Computed properties of GdYAs2 (R-3m)

GdYAs2 was derived from GdYSb2 (R-3m; itself made from YN by substitution) by replacing Sb by As.

Structure relaxed by PBE in the program VASP. Relaxed separately: the machine-learned potential PET-OMat-S.

Computing times, on virtual CPUs of a shared Intel Xeon (Granite Rapids) server
Method | k-points | One run
PBE (VASP) | 9×9×9 | not given
r2SCAN (our DFT code) | 9×9×9 | 96 s on 2 CPUs
PET-OMat-S | n/a | under 1 s on 1 CPU
One run is the wall time to compute the 4-atom cell from scratch, at fixed geometry with those k-points, plus any analysis of its bands, orbitals and charges, which differs between methods.

The density of states is a broadened average over interpolated bands, and can be 20% or more from the value at the Fermi level itself. PBE: Without U the 4f levels lie too near the Fermi level. The spins were started parallel, and another order may lie lower.

data_GdYAs2
_symmetry_space_group_name_H-M 'R-3m'
_symmetry_Int_Tables_number 166
_cell_length_a 4.144
_cell_length_b 4.144
_cell_length_c 20.298
_cell_angle_alpha 90
_cell_angle_beta 90
_cell_angle_gamma 120
loop_
_atom_site_label
_atom_site_fract_x
_atom_site_fract_y
_atom_site_fract_z
Y1 0 0 0.5
As1 0 0 0.2493
Gd1 0 0 0

Property | Method and value
Formation energy (eV/atom) | PBE gives −1.552, PET-OMat-S gives −1.550
Spin moment per atom (μB) | PBE gives 1.74
Volume per atom (Å³) | PBE gives 25.15, PET-OMat-S gives 25.24
Bulk modulus (GPa) | PET-OMat-S gives 70
Density of states at E_F (states/eV per atom) | PBE gives 0.10

It has no band gap in PBE, and the states at the Fermi level are mainly As p and Y d.

At 0 K, PET-OMat-S finds no imaginary vibration in a supercell of 16 atoms.